Relaxed structures: VMoO5

In VMoO5, one Mo atom in 4 was replaced by Mn, Sb or Hf. All runs used one cell of 28 atoms, in which the atoms and the lattice relaxed.

Mn substituting for Mo in VMoO5 (P4/n), 1 in 4, spin-polarized, relaxed in PBEsol:
{"group": "I-4", "cell": {"a": 9.394, "c": 8.539}, "sites": [["Mn", "2d", 0, 0.5, 0.75], ["Mo", "2c", 0, 0.5, 0.25], ["Mo", "4e", 0, 0, 0.2498], ["O", "8g", 0.1034, 0.112, 0.3697], ["O", "8g", 0.106, 0.1096, 0.8701], ["O", "8g", 0.1071, 0.612, 0.1318], ["O", "8g", 0.1165, 0.622, 0.6561], ["O", "8g", 0.2358, 0.7367, 0.4048], ["V", "8g", 0.2424, 0.7429, 0.5923]]}

Mn substituting for Mo in VMoO5 (P4/n), 1 in 4, spin-polarized, relaxed in r2SCAN:
{"group": "I-4", "cell": {"a": 9.464, "c": 8.47}, "sites": [["Mn", "2d", 0, 0.5, 0.75], ["Mo", "2c", 0, 0.5, 0.25], ["Mo", "4e", 0, 0, 0.2499], ["O", "8g", 0.1028, 0.1115, 0.3702], ["O", "8g", 0.1065, 0.8919, 0.1296], ["O", "8g", 0.1071, 0.6097, 0.1301], ["O", "8g", 0.1216, 0.6251, 0.6616], ["O", "8g", 0.2347, 0.7352, 0.4052], ["V", "8g", 0.2432, 0.7436, 0.5935]]}

Mn substituting for Mo in VMoO5 (P4/n), 1 in 4, spin-polarized, relaxed in HSE06 (doubtful: it relaxed to a cell whose proportions differ from the given one's by over 8%):
{"group": "I-4", "cell": {"a": 9.451, "c": 9.322}, "sites": [["Mn", "2d", 0, 0.5, 0.75], ["Mo", "2c", 0, 0.5, 0.25], ["Mo", "4e", 0, 0, 0.2502], ["O", "8g", 0.1025, 0.8902, 0.141], ["O", "8g", 0.103, 0.1094, 0.3594], ["O", "8g", 0.1087, 0.391, 0.3561], ["O", "8g", 0.132, 0.3677, 0.8021], ["O", "8g", 0.2208, 0.2788, 0.0556], ["V", "8g", 0.2422, 0.2577, 0.8903]]}

Sb substituting for Mo in VMoO5 (P4/n), 1 in 4, spin-polarized, relaxed in PBEsol:
{"group": "I-4", "cell": {"a": 9.186, "c": 8.773}, "sites": [["Mo", "2c", 0, 0.5, 0.25], ["Mo", "4e", 0, 0, 0.254], ["O", "8g", 0.0766, 0.6501, 0.6258], ["O", "8g", 0.0783, 0.1356, 0.3708], ["O", "8g", 0.083, 0.135, 0.8622], ["O", "8g", 0.0864, 0.6329, 0.1355], ["O", "8g", 0.2447, 0.7531, 0.9005], ["Sb", "2d", 0, 0.5, 0.75], ["V", "8g", 0.2471, 0.2523, 0.9178]]}

Sb substituting for Mo in VMoO5 (P4/n), 1 in 4, spin-polarized, relaxed in r2SCAN:
{"group": "I-4", "cell": {"a": 9.208, "c": 8.683}, "sites": [["Mo", "2c", 0, 0.5, 0.25], ["Mo", "4e", 0, 0, 0.2523], ["O", "8g", 0.0761, 0.6471, 0.6255], ["O", "8g", 0.0774, 0.1358, 0.3697], ["O", "8g", 0.0805, 0.1353, 0.8648], ["O", "8g", 0.0835, 0.6345, 0.1352], ["O", "8g", 0.2458, 0.7514, 0.8977], ["Sb", "2d", 0, 0.5, 0.75], ["V", "8g", 0.2474, 0.7476, 0.581]]}

Sb substituting for Mo in VMoO5 (P4/n), 1 in 4, spin-polarized, relaxed in HSE06:
{"group": "I-4", "cell": {"a": 9.279, "c": 9.336}, "sites": [["Mo", "2c", 0, 0.5, 0.25], ["Mo", "4e", 0, 0, 0.2538], ["O", "8g", 0.088, 0.1256, 0.3624], ["O", "8g", 0.0888, 0.6341, 0.6327], ["O", "8g", 0.0907, 0.1249, 0.8544], ["O", "8g", 0.0932, 0.6248, 0.1443], ["O", "8g", 0.2436, 0.7511, 0.9205], ["Sb", "2d", 0, 0.5, 0.75], ["V", "8g", 0.2478, 0.2515, 0.9118]]}

Hf substituting for Mo in VMoO5 (P4/n), 1 in 4, spin-polarized, relaxed in PBEsol:
{"group": "I-42m", "cell": {"a": 9.356, "c": 8.881}, "sites": [["Hf", "2b", 0, 0, 0.5], ["Mo", "2a", 0, 0, 0], ["Mo", "4c", 0, 0.5, 0], ["O", "8i", 0.1104, 0.1104, 0.8874], ["O", "8i", 0.1187, 0.1187, 0.3728], ["O", "8i", 0.243, 0.243, 0.6521], ["O", "16j", 0.106, 0.3895, 0.8829], ["V", "8i", 0.2492, 0.2492, 0.3316]]}

Hf substituting for Mo in VMoO5 (P4/n), 1 in 4, spin-polarized, relaxed in r2SCAN (doubtful):
{"group": "I-42m", "cell": {"a": 9.402, "c": 8.793}, "sites": [["Hf", "2b", 0, 0, 0.5], ["Mo", "2a", 0, 0, 0], ["Mo", "4c", 0, 0.5, 0], ["O", "8i", 0.1095, 0.1095, 0.1133], ["O", "8i", 0.1181, 0.1181, 0.6288], ["O", "8i", 0.2437, 0.2437, 0.3511], ["O", "16j", 0.1056, 0.3906, 0.1178], ["V", "8i", 0.2482, 0.2482, 0.6701]]}
